Computed properties of Ti4Ru3In (P4/mmm)

Ti4Ru3In was modelled from Sc4Ru3In (P4/mmm) by replacing Sc by Ti.

We optimised the atoms and lattice with plane-wave r2SCAN in our DFT code, keeping the symmetry. For comparison we relaxed it with PBEsol (our DFT code).

Computing times, on virtual CPUs of a shared AMD EPYC server
Method | k-points | One run
r2SCAN (our DFT code) | 8×8×6 | 53 s on 1 CPU
PBEsol (our DFT code) | 8×8×6 | 36 s on 1 CPU
r2SCAN+rVV10 (VASP) | 8×8×6 | not given
HSE06 (our DFT code) | 7×7×5 | 53 s on 4 CPUs
HSE12s (our DFT code) | 7×7×5 | 58 s on 4 CPUs
One run is the wall time to compute the 8-atom cell from scratch, at fixed geometry with those k-points, plus any analysis of its bands, orbitals and charges, which differs between methods.

The resistivity is only the part that phonons cause in a perfect, ordered crystal, by the Boltzmann equation with harmonic phonons and no thermal expansion. In tests, half of 74 compounds measured 1.1 to 2 times r2SCAN's value, or 1.2 to 2.1 times PBEsol's, in part from their defects. A quarter measured more, carbides often several times as much, and a few about a third less than was computed. The mean over directions is the inverse of the mean conductivity, and is near a polycrystal's value.

Formation energy (eV/atom): r2SCAN gives −0.566, PBEsol gives −0.495
Volume per atom (Å³): r2SCAN gives 15.43, PBEsol gives 15.11
Resistivity from phonons at 300 K (mean over directions), in μΩ cm: r2SCAN gives 34.5, PBEsol gives 32.5
Bulk modulus (GPa): PBEsol gives 195

It has no band gap in r2SCAN, and the states at the Fermi level are mainly Ti d. It has none in HSE06 or HSE12s either.

At 0 K, r2SCAN finds no imaginary vibration in a supercell of 144 atoms.

data_Ti4Ru3In
_symmetry_space_group_name_H-M 'P4/mmm'
_symmetry_Int_Tables_number 123
_cell_length_a 4.398
_cell_length_b 4.398
_cell_length_c 6.381
_cell_angle_alpha 90
_cell_angle_beta 90
_cell_angle_gamma 90
loop_
_atom_site_label
_atom_site_fract_x
_atom_site_fract_y
_atom_site_fract_z
Ti1 0 0.5 0.234
Ru1 0 0 0
Ru2 0 0 0.5
Ru3 0.5 0.5 0
In1 0.5 0.5 0.5